Relaxed structures: BeCd2SeTe2

Films of BeCd2SeTe2 with (010) faces were cut to different thicknesses. Each has the bulk's composition, and bare surfaces. Indices refer to the conventional cell of the ordered crystal (Imm2). On the tetragonal axes of the simpler crystal in which Se and Te aren't told apart, (010) is of the type {100}. The in-plane lattice was held at the bulk's, and all atoms relaxed.

BeCd2SeTe2 (Imm2), relaxed in HSE06 (VASP):
{"group": "Imm2", "cell": {"a": 4.231, "b": 4.289, "c": 18.815}, "sites": [["Be", "2a", 0, 0, 0.6737], ["Cd", "2a", 0, 0, 0.0083], ["Cd", "2a", 0, 0, 0.3164], ["Se", "2b", 0, 0.5, 0.2322], ["Te", "2b", 0, 0.5, 0.6059], ["Te", "2b", 0, 0.5, 0.9135]]}

The (010) surface of BeCd2SeTe2 (Imm2), 4.3 Å film, relaxed in HSE06 (VASP):
12
Lattice="4.2375 0 0 0 18.788 0 0 0 15.1319" pbc="T T F"
Te 0 10.382 5.575
Te 0 17.689 5.571
Cd 2.119 16.022 6.104
Be 0 12.631 6.241
Se 2.119 13.504 6.562
Cd 2.119 9.621 7.164
Cd 0 0.227 7.968
Se 0 4.11 8.57
Be 2.119 3.237 8.891
Cd 0 6.628 9.028
Te 2.119 0.988 9.557
Te 2.119 8.295 9.561

The (010) surface of BeCd2SeTe2 (Imm2), 4.3 Å film, relaxed in PBEsol (VASP):
12
Lattice="4.2061 0 0 0 18.5866 0 0 0 15.1319" pbc="T T F"
Te 0 10.294 5.583
Te 0 17.476 5.603
Cd 2.103 15.842 6.222
Be 0 12.507 6.371
Se 2.103 13.355 6.761
Cd 2.103 9.52 7.159
Cd 0 0.226 7.973
Se 0 4.061 8.371
Be 2.103 3.213 8.76
Cd 0 6.549 8.91
Te 2.103 1.001 9.549
Te 2.103 8.182 9.529

The (010) surface of BeCd2SeTe2 (Imm2), 4.3 Å film, relaxed in r2SCAN (VASP):
12
Lattice="4.2376 0 0 0 18.8056 0 0 0 15.1319" pbc="T T F"
Te 0 10.435 5.579
Te 0 17.665 5.61
Cd 2.119 16.021 6.222
Be 0 12.653 6.367
Se 2.119 13.514 6.747
Cd 2.119 9.635 7.152
Cd 0 0.233 7.98
Se 0 4.112 8.385
Be 2.119 3.25 8.765
Cd 0 6.619 8.91
Te 2.119 8.262 9.522
Te 2.119 1.032 9.553

The (010) surface of BeCd2SeTe2 (Imm2), 6.4 Å film, relaxed in HSE06 (VASP):
18
Lattice="4.2375 0 0 0 18.788 0 0 0 17.2639" pbc="T T F"
Te 0 17.216 6.144
Se 0 4.229 6.411
Te 0 11.431 6.429
Cd 2.119 9.779 6.926
Cd 2.119 15.655 6.89
Be 2.119 3.404 6.952
Te 2.119 1.706 8.632
Cd 0 5.685 8.632
Te 2.119 7.576 8.632
Be 0 12.516 8.632
Se 2.119 13.696 8.632
Cd 0 18.576 8.632
Be 2.119 3.404 10.312
Cd 2.119 9.779 10.338
Cd 2.119 15.655 10.373
Te 0 11.431 10.835
Se 0 4.229 10.853
Te 0 17.216 11.12

The (010) surface of BeCd2SeTe2 (Imm2), 6.4 Å film, relaxed in PBEsol (VASP):
18
Lattice="4.2061 0 0 0 18.5866 0 0 0 17.2639" pbc="T T F"
Te 0 17.051 6.149
Se 0 4.192 6.395
Te 0 11.306 6.432
Cd 2.103 15.516 6.94
Be 2.103 3.379 6.965
Cd 2.103 9.672 6.984
Te 2.103 1.671 8.632
Cd 0 5.582 8.632
Te 2.103 7.453 8.632
Be 0 12.379 8.632
Se 2.103 13.538 8.632
Cd 0 18.363 8.632
Be 2.103 3.379 10.299
Cd 2.103 9.672 10.28
Cd 2.103 15.516 10.324
Te 0 11.306 10.832
Se 0 4.192 10.869
Te 0 17.051 11.115

The (010) surface of BeCd2SeTe2 (Imm2), 6.4 Å film, relaxed in r2SCAN (VASP):
18
Lattice="4.2376 0 0 0 18.8056 0 0 0 17.2639" pbc="T T F"
Te 0 17.241 6.136
Se 0 4.228 6.401
Te 0 11.44 6.423
Be 2.119 3.401 6.944
Cd 2.119 15.69 6.91
Cd 2.119 9.793 6.955
Te 2.119 1.698 8.632
Cd 0 5.671 8.632
Te 2.119 7.565 8.632
Be 0 12.533 8.632
Se 2.119 13.716 8.632
Cd 0 18.585 8.632
Be 2.119 3.401 10.32
Cd 2.119 9.793 10.309
Cd 2.119 15.69 10.353
Te 0 11.44 10.841
Se 0 4.228 10.863
Te 0 17.241 11.128

The (010) surface of BeCd2SeTe2 (Imm2), 8.5 Å film, relaxed in HSE06 (VASP):
24
Lattice="4.2375 0 0 0 18.788 0 0 0 19.3958" pbc="T T F"
Te 0 17.184 6.099
Se 0 4.102 6.384
Te 0 11.544 6.375
Be 2.119 3.356 7.031
Cd 2.119 9.941 7.026
Cd 2.119 15.722 7.061
Cd 0 5.812 8.382
Cd 0 18.704 8.431
Be 0 12.597 8.549
Te 2.119 7.659 8.575
Se 2.119 13.735 8.732
Te 2.119 1.766 8.808
Te 0 11.16 10.588
Se 0 4.341 10.664
Be 2.119 3.203 10.847
Te 0 17.053 10.821
Cd 2.119 9.31 10.965
Cd 2.119 15.206 11.014
Cd 0 6.328 12.335
Cd 0 0.547 12.369
Be 0 12.75 12.365
Te 2.119 2.15 13.021
Se 2.119 13.496 13.012
Te 2.119 7.79 13.297

The (010) surface of BeCd2SeTe2 (Imm2), 8.5 Å film, relaxed in PBEsol (VASP):
24
Lattice="4.2061 0 0 0 18.5866 0 0 0 19.3958" pbc="T T F"
Te 0 17.033 6.118
Se 0 4.068 6.39
Te 0 11.402 6.36
Be 2.103 3.34 7.063
Cd 2.103 9.826 7.072
Cd 2.103 15.597 7.113
Cd 0 5.721 8.412
Be 0 12.457 8.529
Cd 0 18.498 8.461
Te 2.103 7.552 8.596
Se 2.103 13.576 8.716
Te 2.103 1.742 8.835
Te 0 11.036 10.561
Se 0 4.283 10.68
Te 0 16.846 10.8
Be 2.103 3.163 10.866
Cd 2.103 9.205 10.935
Cd 2.103 15.015 10.984
Cd 0 0.532 12.324
Cd 0 6.304 12.283
Be 0 12.633 12.333
Te 2.103 2.109 13.035
Se 2.103 13.362 13.006
Te 2.103 7.74 13.278

The (010) surface of BeCd2SeTe2 (Imm2), 8.5 Å film, relaxed in r2SCAN (VASP):
24
Lattice="4.2376 0 0 0 18.8056 0 0 0 19.3958" pbc="T T F"
Te 0 17.215 6.094
Se 0 4.098 6.379
Te 0 11.55 6.355
Be 2.119 3.354 7.029
Cd 2.119 9.956 7.044
Cd 2.119 15.764 7.081
Cd 0 5.805 8.382
Cd 0 18.713 8.441
Be 0 12.611 8.534
Te 2.119 7.655 8.57
Se 2.119 13.755 8.725
Te 2.119 1.76 8.815
Te 0 11.163 10.581
Se 0 4.352 10.671
Te 0 17.058 10.826
Be 2.119 3.208 10.862
Cd 2.119 9.31 10.955
Cd 2.119 15.208 11.014
Cd 0 6.361 12.315
Cd 0 0.553 12.351
Be 0 12.757 12.367
Te 2.119 2.147 13.041
Se 2.119 13.501 13.016
Te 2.119 7.812 13.302
